AgCuAl4 (P4/mmm)

This crystal was modelled from IrCuAl4 (P4/mmm; itself made from Al2Cu by substitution) by replacing Ir by Ag.

The geometry is from PBEsol (GPAW, 550 eV cutoff) under symmetry constraints. Values from the machine-learned potential PET-OMAD-S follow a separate relaxation.

Computing times, on virtual CPUs of a shared server
Method | k-points | One run
PBEsol (GPAW) | 9×9×8 | 2.5 min on 2 CPUs
LAK (VASP) | 9×9×8 | not given
PET-OMAD-S | n/a | under 1 s on 1 CPU
One run is the wall time to compute the 6-atom cell from scratch, at fixed geometry with those k-points, plus any analysis of its bands, orbitals and charges, which differs between methods.

A machine-learned potential finds that this structure, once disturbed, distorts and gains at least 98 meV per atom. The density of states is a broadened average over interpolated bands, and can be 20% or more from the value at the Fermi level itself.

The crystal is tetragonal (P4/mmm). Its primitive cell in POSCAR format:
AgCuAl4
1.0
4.0956 0 0
0 4.0956 0
0 0 6.2229
Al Cu Ag
4 1 1
Direct
0.5 0 0.2292
0 0.5 0.2292
0.5 0 0.7708
0 0.5 0.7708
0 0 0
0 0 0.5

At 0 K, PET-OMAD-S finds it unstable, with imaginary vibration in a supercell of 48 atoms (down to 132i cm⁻¹). In PBEsol it is unstable against its elements.

Property | Method and value
Formation energy (eV/atom) | PBEsol gives 0.064, PET-OMAD-S gives 0.079
Volume per atom (Å³) | PBEsol gives 17.40, PET-OMAD-S gives 17.31
Bulk modulus (GPa) | PET-OMAD-S gives 84
Density of states at E_F (states/eV per atom) | PBEsol gives 0.31

It has no band gap in PBEsol.